Relaxed structures: MgCdSe2

One point defect at a time was put into MgCdSe2: Se vacancy (site 1 of 2); Se vacancy (site 2 of 2). The perfect cell has 32 atoms. Its lattice was held, and the atoms relaxed.

MgCdSe2 (Pmc21), relaxed in PBEsol:
{"group": "Pmc2_1", "cell": {"a": 4.268, "b": 7.349, "c": 6.918}, "sites": [["Cd", "2b", 0.5, 0.3315, 0.5019], ["Mg", "2a", 0, 0.1674, 0.0003], ["Se", "2a", 0, 0.161, 0.3723], ["Se", "2b", 0.5, 0.3283, 0.8832]]}

A neutral Se vacancy (site 1 of 2) in MgCdSe2 (Pmc21), 32-atom cell, relaxed in PBEsol:
31
Lattice="0 7.3487 -6.9181 0 -7.3487 -6.9181 -8.5351 0 -6.9181" pbc="T T T"
Se -4.269 -1.164 -14.715
Se -6.374 2.464 -14.613
Cd -6.398 -2.49 -13.9
Mg -4.23 1.248 -13.797
Cd -6.395 4.973 -13.742
Se -4.032 -6.105 -11.221
Se -6.374 -2.414 -11.228
Se -4.503 1.244 -11.221
Se 0 1.267 -11.178
Se -2.094 -2.465 -11.117
Se -6.441 4.884 -11.117
Cd -7.067 2.248 -10.555
Cd -6.256 -4.929 -10.361
Mg -4.243 -1.196 -10.39
Cd -2.279 2.419 -10.361
Mg -4.292 6.152 -10.39
Mg 0 -1.173 -10.349
Se -2.1 -4.966 -7.844
Se -4.266 -1.164 -7.797
Se -6.435 2.383 -7.844
Se 0 6.224 -7.767
Se 0 -1.112 -7.721
Se -2.161 2.464 -7.694
Cd -2.137 -2.49 -6.982
Mg 0 1.332 -6.961
Mg -4.305 1.248 -6.879
Mg 0 -6.038 -6.841
Cd -2.14 4.973 -6.823
Se -2.161 -2.414 -4.31
Cd -1.468 2.248 -3.637
Mg 0 -1.485 -3.355

A neutral Se vacancy (site 2 of 2) in MgCdSe2 (Pmc21), 32-atom cell, relaxed in PBEsol:
31
Lattice="0 7.3487 -6.9181 0 -7.3487 -6.9181 -8.5351 0 -6.9181" pbc="T T T"
Se -4.194 -1.167 -14.781
Se -6.502 2.429 -14.665
Mg -8.425 -6.112 -13.917
Cd -6.385 -2.379 -13.866
Mg -4.377 1.236 -13.917
Cd -6.418 4.969 -13.866
Se -4.243 1.222 -11.35
Se -0.024 1.222 -11.35
Se -6.397 -2.375 -11.209
Se -6.406 4.974 -11.209
Se -4.117 -6.062 -11.089
Se -2.134 -2.436 -11.085
Mg -4.201 6.118 -10.482
Cd -6.393 -4.909 -10.423
Mg -4.264 -1.181 -10.353
Mg -0.003 -1.181 -10.353
Cd -6.41 2.44 -10.423
Cd -2.134 2.515 -10.369
Cd -2.134 -4.762 -9.628
Se -0.073 6.182 -7.863
Se -4.191 -1.237 -7.764
Se -0.076 -1.237 -7.764
Se -6.3 2.429 -7.746
Se -2.134 2.419 -7.738
Cd -2.134 -3.024 -7.29
Mg -4.193 1.188 -6.789
Mg -0.075 1.188 -6.789
Cd -2.134 4.881 -6.79
Se -2.134 -2.468 -4.557
Se -0.151 1.287 -4.171
Mg -0.066 -1.231 -3.564

A neutral Se vacancy (site 2 of 2) in MgCdSe2 (Pmc21), 32-atom cell, relaxed in r2SCAN:
31
Lattice="0 7.3952 -6.9576 0 -7.3952 -6.9576 -8.5646 0 -6.9576" pbc="T T T"
Se -4.218 -1.17 -14.88
Se -6.527 2.436 -14.739
Mg -8.376 -6.212 -13.944
Cd -6.419 -2.398 -13.941
Mg -4.471 1.183 -13.944
Cd -6.428 4.997 -13.941
Se -4.264 1.216 -11.402
Se -0.019 1.216 -11.402
Se -6.42 -2.377 -11.262
Se -6.427 5.018 -11.262
Se -4.135 -6.113 -11.189
Se -2.141 -2.425 -11.16
Cd -6.4 -4.935 -10.483
Cd -6.447 2.46 -10.483
Mg -4.218 6.172 -10.545
Mg -4.278 -1.19 -10.408
Mg -0.004 -1.19 -10.408
Cd -2.141 2.546 -10.432
Cd -2.141 -4.784 -9.689
Se -0.064 6.226 -7.922
Se -4.212 -1.221 -7.823
Se -0.071 -1.221 -7.823
Se -6.319 2.436 -7.781
Se -2.141 2.433 -7.783
Cd -2.141 -3.048 -7.344
Mg -4.2 1.198 -6.844
Mg -0.082 1.198 -6.844
Cd -2.141 4.917 -6.836
Se -2.141 -2.461 -4.563
Se -0.147 1.283 -4.231
Mg -0.065 -1.223 -3.587
